Relaxed structures: La2LuAl3S9

In La2LuAl3S9 at 6 GPa, every Lu atom was replaced by Sc or Bi. Each began in the structure of La2LuAl3S9, and the atoms and the lattice relaxed at 6 GPa within its symmetry.

La2LuAl3S9 (Cmmm), at 6 GPa, relaxed in PBE (VASP):
{"group": "Cmmm", "cell": {"a": 6.442, "b": 19.64, "c": 4.526}, "sites": [["Al", "2a", 0, 0, 0], ["Al", "4i", 0, 0.331, 0], ["La", "4j", 0, 0.1516, 0.5], ["Lu", "2c", 0, 0.5, 0.5], ["S", "2d", 0, 0, 0.5], ["S", "4e", 0.25, 0.25, 0], ["S", "4j", 0, 0.354, 0.5], ["S", "8p", 0.2473, 0.419, 0]]}

La2ScAl3S9 (Cmmm), at 6 GPa, relaxed in PBE (VASP):
{"group": "Cmmm", "cell": {"a": 6.441, "b": 19.553, "c": 4.519}, "sites": [["Al", "2a", 0, 0, 0], ["Al", "4i", 0, 0.3315, 0], ["La", "4j", 0, 0.1508, 0.5], ["S", "2d", 0, 0, 0.5], ["S", "4e", 0.25, 0.25, 0], ["S", "4j", 0, 0.3563, 0.5], ["S", "8p", 0.2464, 0.4195, 0], ["Sc", "2c", 0, 0.5, 0.5]]}

La2BiAl3S9 (Cmmm), at 6 GPa, relaxed in PBE (VASP):
{"group": "Cmmm", "cell": {"a": 6.456, "b": 19.593, "c": 4.558}, "sites": [["Al", "2a", 0, 0, 0], ["Al", "4i", 0, 0.3315, 0], ["Bi", "2c", 0, 0.5, 0.5], ["La", "4j", 0, 0.1558, 0.5], ["S", "2d", 0, 0, 0.5], ["S", "4e", 0.25, 0.25, 0], ["S", "4j", 0, 0.3475, 0.5], ["S", "8p", 0.2475, 0.0833, 0]]}
